Crystal record: Hf4Cr5Mn3 (P63/mmc)

The starting structure is that of ZrCr2 (P63/mmc), with the Cr on one of its sites replaced by Mn, and Zr replaced by Hf.

Method
VASP relaxed the atoms and the lattice in PBE, with PBE PAW potentials (Cr_pv, Mn_pv, Hf_pv), a 520 eV cutoff, Gaussian smearing of 0.1 eV and 6×6×2 k-points along the computed cell's own vectors. The spins are collinear and spin–orbit coupling is left out, so no moment has an orbital part. An atom's moment is the part within a sphere round it, so the atoms' moments needn't add up to the cell's. In a test, such moments on V to Ni lay typically 0.2 to 0.4 μB from measured ordered moments. In a test, a search of spin orders like the one below ended with antiparallel spins for three in four known antiferromagnets, and with parallel ones for seven in eight ferromagnets.

Computing times, on virtual CPUs of a shared Intel Xeon server
Method | k-points | Work | Runs | Total CPU time
PBE (VASP) | 6×6×2 | 1 cell of 24 atoms, relaxed | 6 | 11 h
A total includes any relaxation, mostly from another method's geometry, and further runs for band edges, spin states, other properties or references, whose cells and meshes can differ.

The PBE formation energy is against the pure elements, each relaxed by the same method, and has no fitted corrections. In a test on known compounds, such values lay typically 0.05 eV per atom from measured enthalpies, and over 0.18 in one case of ten. It doesn't show whether the crystal is stable against other compounds.

Results
Net spin moment of the 24-atom cell: PBE gives 0.00 μB
Formation energy: PBE gives −0.154 eV/atom
Volume: PBE gives 14.56 Å³ per atom

In PBE the state given has antiparallel spins that cancel, and no gap or one of under 0.1 eV. Its spins started with sizes of 4 μB on Mn. The crystal was first relaxed from a start with parallel spins, and two other patterns of signs were then tried at that geometry. The lower lay 3 meV per atom of Mn below the first state, so it was relaxed in its turn and is the one given. The first had antiparallel spins that don't cancel, with a net moment of 3.52 μB for this cell. So small a difference leaves the true order open. The relaxation kept the symmetry of the atoms and their starting spins. Any distortions of under 0.02 Å were then averaged out.

Structure
The crystal is hexagonal (P63/mmc). Its 24-atom cell in fractional coordinates:
a, b, c = 5.017, 5.017, 16.038 Å; α, β, γ = 90°, 90°, 120°
Cr 0.8348 0.1652 0.75
Cr 0.6667 0.3333 0.8786
Cr 0.1652 0.3304 0.25
Cr 0.3304 0.1652 0.75
Cr 0.8348 0.6696 0.75
Cr 0.6696 0.8348 0.25
Cr 0.1652 0.8348 0.25
Cr 0.3333 0.6667 0.1214
Cr 0.6667 0.3333 0.6214
Cr 0.3333 0.6667 0.3786
Mn 0.5 0 0
Mn 0 0.5 0
Mn 0.5 0 0.5
Mn 0.5 0.5 0
Mn 0 0.5 0.5
Mn 0.5 0.5 0.5
Hf 0.3333 0.6667 0.8457
Hf 0 0 0.0927
Hf 0.6667 0.3333 0.1543
Hf 0 0 0.9073
Hf 0 0 0.5927
Hf 0 0 0.4073
Hf 0.6667 0.3333 0.3457
Hf 0.3333 0.6667 0.6543

Spin moments in μB, in the same order of atoms:
PBE: 0.00 −0.30 0.00 0.00 0.00 0.00 0.00 −0.30 0.30 0.30 0.89 0.89 −0.89 0.89 −0.89 −0.89 −0.04 −0.11 −0.04 −0.11 0.11 0.11 0.04 0.04